Relaxed structures: AlPS3Se

In AlPS3Se, every S atom was replaced by O or Te. Each began in the structure of AlPS3Se, and the atoms and the lattice relaxed within its symmetry.

AlPS3Se (P1), relaxed in vdW-DF3-opt2 (Quantum ESPRESSO):
6
Lattice="-0.0049 -5.5132 0.0029 5.592 0.0138 -0.0032 -2.6965 2.7391 4.4551" pbc="T T T"
Se 1.618 -4.126 1.094
S 4.096 -1.295 1.143
P 2.897 -0.016 2.253
S 1.598 -1.205 3.348
S -1.414 1.193 3.347
Al 2.882 -2.763 4.446

AlPS3Se (P1), relaxed in optB88-vdW (VASP):
6
Lattice="-0.0039 -5.5388 0.0009 5.6314 0.0129 0.005 -2.7097 2.754 4.4851" pbc="T T T"
Se 1.623 -4.151 1.1
S 4.137 -1.281 1.163
P 2.922 -0.018 2.275
S 1.636 -1.224 3.37
S -1.444 1.204 3.369
Al 2.909 -2.776 4.483

AlPO3Se (P1), relaxed in PBEsol (our DFT code):
6
Lattice="-0.0898 -4.93 -0.0563 5.578 0.1015 0.3545 -2.3748 2.4528 3.8023" pbc="T T T"
Se 1.527 -3.76 1.036
O 4.209 -0.536 1.328
P 3.079 0.006 2.226
O 2.484 -1.177 3.009
O 3.684 1.053 3.197
Al 3.162 2.452 4.116

AlPO3Se (P1), relaxed in vdW-DF3-opt2 (Quantum ESPRESSO):
6
Lattice="-0.1013 -4.8584 -0.0581 5.489 0.1143 0.4013 -2.3 2.4115 3.8136" pbc="T T T"
Se 1.496 -3.659 1.062
O 4.141 -0.599 1.368
P 3.04 0.012 2.267
O 2.413 -1.127 3.097
O 3.705 1.065 3.199
Al 3.161 2.423 4.18

AlPO3Se (P1), relaxed in r2SCAN+rVV10 (our DFT code):
6
Lattice="-0.1048 -4.8433 -0.0586 5.5015 0.1176 0.4115 -2.2948 2.4029 3.7869" pbc="T T T"
Se 1.492 -3.673 1.067
O 4.152 -0.572 1.363
P 3.056 0.014 2.263
O 2.454 -1.122 3.089
O 3.697 1.07 3.183
Al 3.176 2.416 4.161

AlPTe3Se (P1), relaxed in PBEsol (our DFT code):
6
Lattice="0.0487 -5.9222 0.0025 5.8699 -0.0373 -0.1643 -2.9665 2.9738 5.1973" pbc="T T T"
Al 0.202 -5.887 0.026
Te 4.148 -1.521 1.006
Se 1.649 -4.41 1.258
P 2.874 0.099 2.45
Te 1.41 -1.382 3.806
Te -1.231 1.258 4.045

AlPTe3Se (P1), relaxed in vdW-DF3-opt2 (Quantum ESPRESSO):
6
Lattice="0.0486 -5.9766 -0.0021 5.9213 -0.0372 -0.1728 -2.9977 3.0046 5.2617" pbc="T T T"
Al 0.2 -5.938 0.024
Te 4.202 -1.527 1.022
Se 1.646 -4.468 1.284
P 2.9 0.1 2.474
Te 1.428 -1.408 3.83
Te -1.261 1.298 4.081

AlPTe3Se (P1), relaxed in optB88-vdW (VASP):
6
Lattice="0.0453 -6.0084 -0.0054 5.9439 -0.034 -0.1775 -3.0096 3.0215 5.3239" pbc="T T T"
Al 0.197 -5.972 0.02
Te 4.222 -1.53 1.028
Se 1.635 -4.491 1.292
P 2.912 0.103 2.501
Te 1.435 -1.418 3.872
Te -1.263 1.313 4.135

AlPTe3Se (P1), relaxed in r2SCAN+rVV10 (our DFT code):
6
Lattice="0.0349 -6.0882 -0.0027 6.0147 -0.0235 -0.1617 -3.0319 3.0538 5.144" pbc="T T T"
Al 0.179 -6.047 0.032
Te 4.297 -1.487 1.025
Se 1.673 -4.613 1.262
P 2.954 0.086 2.422
Te 1.508 -1.414 3.763
Te -1.365 1.333 3.946
